Rb2ZnF2I2 (I4/mmm)

This crystal was built from Rb2CaCl2I2 (I4/mmm) by replacing Cl by F, then replacing Ca by Zn.

Method
The geometry is from PBEsol (VASP, 520 eV cutoff) under symmetry constraints. Single-point runs followed with the hybrid HSE06 (Quantum ESPRESSO). Values from the machine-learned potential SevenNet-0 follow a separate relaxation.

Computing times, on virtual CPUs of a shared Intel Xeon server
Method | k-points | One run
PBEsol (VASP) | 6×6×6 | not given
r2SCAN (VASP) | 6×6×6 | not given
OFR2 (VASP) | 6×6×6 | not given
DD-r2SCANH (VASP) | 3×3×3 | not given
HSE06 (Quantum ESPRESSO) | 3×3×3 | 18 min on 16 CPUs
SevenNet-0 | n/a | under 1 s on 1 CPU
One run is the wall time to compute the 7-atom cell from scratch, at fixed geometry with those k-points, plus any analysis of its bands, orbitals and charges, which differs between methods. One run of DD-r2SCANH (VASP) leaves out the run for its permittivity.

A machine-learned potential finds that this structure, once disturbed, distorts and gains at least 85 meV per atom. Spin-orbit coupling is left out of the properties listed below, though the crystal holds I. The formation energy's elemental references include the I2 molecule.

Properties
Property | Method and value
Band gap (eV) | PBEsol gives 2.60, HSE06 gives 3.90
Formation energy (eV/atom) | PBEsol gives −1.843, SevenNet-0 gives −1.815
Volume per atom (Å³) | PBEsol gives 26.25, SevenNet-0 gives 29.17
Bulk modulus (GPa) | PBEsol gives 17, SevenNet-0 gives 13
Harmonic-mean electron mass (m_e) | PBEsol gives 0.381

In PBEsol the gap is direct; the valence edge is mainly I p. The hybrid DD-r2SCANH in the program VASP disagrees on the band gap, giving 5.22 eV.

Stability
At 0 K, PBEsol finds it unstable, with imaginary vibration at the zone centre (down to 170i cm⁻¹).

Structure
The crystal is tetragonal (I4/mmm). Its primitive cell in POSCAR format:
Rb2ZnF2I2
1.0
0 -4.7116 0
-4.7116 0 0
2.3558 -2.3558 -8.2759
F Zn Rb I
2 1 2 2
Direct
0.5 0 0
0 0.5 0
0 0 0
0.3968 0.6032 0.2063
0.6032 0.3968 0.7937
0.1588 0.8412 0.6824
0.8412 0.1588 0.3176